Relaxed structures: W4Se7S

Shear strain was applied to W4Se7S between [001] and [010]. The strain is the decrease of the right angle between them, in hundredths of a radian. Indices refer to the conventional cell of the ordered crystal (Cm). On the hexagonal axes of the simpler crystal in which S and Se aren't told apart, [001] is of the type <10-10> and [010] is of the type <11-20>. Only the atoms relaxed in the strained cells.

W4Se7S (Cm), +0.75% shear strain between [001] and [010], relaxed in PBE+D3(BJ) (VASP):
12
Lattice="-0.0122 -3.2644 0 5.6521 0.0212 0 -2.8225 1.6216 12.7269" pbc="T T T"
Se 1.884 0.003 1.452
S 4.702 -1.617 1.615
W 0.915 -1.629 3.141
W 3.786 0.014 3.14
Se 1.886 0.004 4.823
Se -0.953 -1.639 4.856
Se 0.934 -1.625 7.861
Se 3.767 0.017 7.865
W -0.948 -1.635 9.557
W 1.881 0.007 9.554
Se -1.89 -0.004 11.246
Se 0.939 -1.625 11.251

W4Se7S (Cm), +1.5% shear strain between [001] and [010], relaxed in PBE+D3(BJ) (VASP):
12
Lattice="-0.0245 -3.2644 0 5.6521 0.0424 0 -2.8164 1.611 12.7269" pbc="T T T"
Se 1.884 0.006 1.452
S 4.696 -1.603 1.615
W 0.909 -1.627 3.141
W 3.786 0.028 3.14
Se 1.886 0.006 4.823
Se -0.959 -1.646 4.856
Se 0.928 -1.618 7.861
Se 3.767 0.035 7.865
W -0.953 -1.638 9.557
W 1.881 0.015 9.554
Se -1.889 -0.007 11.246
Se 0.933 -1.618 11.251

W4Se7S (Cm), +2.25% shear strain between [001] and [010], relaxed in PBE+D3(BJ) (VASP):
12
Lattice="-0.0367 -3.2644 0 5.6521 0.0636 0 -2.8102 1.6004 12.7269" pbc="T T T"
Se 1.884 0.009 1.452
S 4.69 -1.589 1.615
W 0.903 -1.625 3.141
W 3.786 0.042 3.14
Se 1.886 0.01 4.823
Se -0.965 -1.652 4.856
Se 0.922 -1.611 7.861
Se 3.767 0.053 7.865
W -0.96 -1.641 9.557
W 1.881 0.023 9.554
Se -1.89 -0.011 11.246
Se 0.927 -1.611 11.251
